Relaxed structures: MoRu3

The crystal structure of MoRu3 was changed from P63/mmc to Pmm2 or Pmmn. The composition was held, and the atoms and the lattice relaxed within each structure's symmetry.

MoRu3 (P63/mmc), relaxed in r2SCAN+D3(BJ)-ATM:
{"group": "P6_3/mmc", "cell": {"a": 5.45, "c": 4.321}, "sites": [["Mo", "2d", "1/3", "2/3", 0.75], ["Ru", "6h", 0.1666, 0.3331, 0.25]]}

MoRu3 (Pmmn), relaxed in r2SCAN:
{"group": "Pmmn", "origin": 2, "cell": {"a": 4.324, "b": 5.465, "c": 4.734}, "sites": [["Mo", "2a", 0.25, 0.25, 0.1627], ["Ru", "2b", 0.25, 0.75, 0.169], ["Ru", "4e", 0.25, 0.5006, 0.6667]]}

MoRu3 (Pmmn), relaxed in PBEsol:
{"group": "Pmmn", "origin": 2, "cell": {"a": 4.307, "b": 5.437, "c": 4.71}, "sites": [["Mo", "2a", 0.25, 0.25, 0.1635], ["Ru", "2b", 0.25, 0.75, 0.1692], ["Ru", "4e", 0.25, 0.5005, 0.6665]]}

MoRu3 (Pmmn), relaxed in r2SCAN+D3(BJ)-ATM:
{"group": "Pmmn", "origin": 2, "cell": {"a": 4.316, "b": 5.454, "c": 4.725}, "sites": [["Mo", "2a", 0.25, 0.25, 0.1628], ["Ru", "2b", 0.25, 0.75, 0.1691], ["Ru", "4e", 0.25, 0.5006, 0.6667]]}
